Computed properties of Zn2ZrTi2SnO10 (Cm)

Zn2ZrTi2SnO10 was built from FeTi2O5 (Cmcm) by replacing 25% of the Ti by Zr in an ordered pattern, then replacing Fe by Zn, then replacing 33.3% of the Ti by Sn in an ordered pattern.

How was it computed?
The geometry is from HSE06 (our DFT code, 420 eV cutoff) under symmetry constraints. Single-point runs followed with G0W0@r2SCAN (VASP).

Computing times, on virtual CPUs of a shared AMD EPYC server
Method | k-points | One run
HSE06 (our DFT code) | 7×7×3 | 71 s on 6 CPUs
HSE06 (VASP) | 4×4×2 | not given
r2SCAN (our DFT code) | 7×7×3 | 1.9 min on 1 CPU
OFR2 (VASP) | 7×7×3 | not given
r2SCANh (our DFT code) | 4×4×2 | 1.9 min on 2 CPUs
G0W0@r2SCAN (VASP) | 4×4×2 | not given
G0W0+BSE (VASP) | 7×7×2 | not given
One run is the wall time to compute the 16-atom cell from scratch, at fixed geometry with those k-points, plus any analysis of its bands, orbitals and charges, which differs between methods. Semilocal runs correct the energies, forces and stresses of HSE06 (VASP) for a coarse k-mesh, and a single run's time leaves them out. The time of a method with +BSE in its name includes its semilocal bands and screening, but not the run whose gap it borrows.

The G0W0@r2SCAN gap is rough, as its basis and k-mesh aren't fully converged.

Where are the atoms?
The crystal is monoclinic (Cm). Its primitive cell in extended XYZ format, in Å:
16
Lattice="1.9099 -5.0225 -0.0937 1.9099 5.0225 0.0937 0 0.1937 10.2965" pbc="T T T"
O 1.91 2.856 2.522
O 1.91 -2.67 7.807
O 1.91 -4.607 1.043
O 1.91 4.818 9.271
O 1.91 4.543 6.392
O 1.91 -4.391 3.896
O 1.91 -1.864 0.522
O 1.91 2.08 9.789
O 1.91 2.024 5.764
O 1.91 -1.828 4.415
Zr 1.91 -3.576 5.853
Sn 1.91 3.735 4.429
Ti 1.91 3.687 0.71
Ti 1.91 -3.463 9.614
Zn 1.91 -3.132 2.436
Zn 1.91 3.339 7.909

What does the calculation predict?
Band gap (eV): HSE06 gives 4.42, G0W0@r2SCAN gives 4.86
Formation energy (eV/atom): HSE06 gives −2.511
Volume per atom (Å³): HSE06 gives 12.34

In HSE06 the gap is nearly direct; the valence edge is mainly O p; the conduction edge is mainly Ti d. PBEsol in our DFT code disagrees on the band gap, giving 2.62 eV. OptB88-vdW in the program VASP disagrees on the band gap, giving 2.66 eV. mBJ in the program VASP has no result, as it failed a test of convergence. Excitons were added by the Bethe-Salpeter equation (G0W0+BSE, in VASP), on r2SCAN bands moved rigidly to the gap of G0W0@r2SCAN. In tests, such excitons' binding energies lay 10 to 90% above those of published calculations. The ions are held still. In a polar crystal their screening weakens the real binding, at times severalfold if it is well under 1 eV. The equation's k-mesh and limited bands can put its refractive index 5% off, or 10% near the absorption edge. Too narrow a borrowed gap puts the excitons too low by as much, and an index too high. In G0W0+BSE, the lowest direct exciton's binding energy is 0.82 eV, the lowest bright exciton's energy is 4.31 eV and the mean refractive index at 589 nm is 2.08. The binding energy counts from the smallest direct gap, and that exciton is dark or weak.

What is known of its stability?
At 0 K, PBEsol in our DFT code finds no imaginary vibration at the zone centre. Its HSE06 energy of mixing from Zn2ZrTi3O10 and Zn2ZrSn3O10 in the Cm structure is +20 meV/atom.